Crystal record: Mg2GeSiN4 (I-42m)

Mg2GeSiN4 was built from Zn2GeSiN4 (I-42m) by replacing Zn by Mg.

Method
The geometry is from r2SCAN (VASP, 520 eV cutoff) under symmetry constraints. Single-point runs followed with the hybrid HSE06 (VASP) and RPA@r2SCAN (VASP). Values from PBEsol (VASP) follow a separate relaxation.

Computing times, on virtual CPUs of a shared Intel Xeon server
Method | k-points | One run
r2SCAN (VASP) | 12×12×12 | not given
r2SCAN (GPAW) | 12×12×12 | 13 min on 8 CPUs
PBEsol (VASP) | 12×12×12 | not given
HSE06 (VASP) | 6×6×6 | not given
RPA@r2SCAN (VASP) | n/a | not given
One run is the wall time to compute the 8-atom cell from scratch, at fixed geometry with those k-points, plus any analysis of its bands, orbitals and charges, which differs between methods. The RPA's time for a cell covers about twenty starts of its program, on the primitive cell and several k-meshes, which count as one run.

The RPA's numerical error is about 5 meV per atom in a crystal with a clear gap and 15 in one without, or at times three times that, so it doesn't resolve smaller differences.

Structure
Tetragonal, I-42m (No. 121), with a = 4.318 Å, c = 9.466 Å
N 8i (0.263, 0.263, 0.107)
Si 2b (0, 0, 1/2)
Mg 4d (0, 1/2, 1/4)
Ge 2a (0, 0, 0)

Mg has 4 N at 2.04 Å; Si has 4 N at 1.77 Å; Ge has 4 N at 1.90 Å.

Properties
Property | r2SCAN | HSE06 | PBEsol | RPA@r2SCAN
Band gap (eV) | 2.66 | 3.58 | 2.07 | n/a
Formation energy (eV/atom) | −0.981 | n/a | −0.906 | −0.899
Volume per atom (Å³) | 11.03 | n/a | 11.08 | n/a
Harmonic-mean electron mass (m_e) | 0.298 | n/a | 0.287 | n/a
Harmonic-mean hole mass (m_e) | 1.43 | n/a | 1.39 | n/a

In r2SCAN the gap is indirect; the valence edge is mainly N p; the conduction edge is mainly N s and Ge s.

Stability
At 0 K, the machine-learned potential PET-OMat-S finds no imaginary vibration in a supercell of 64 atoms.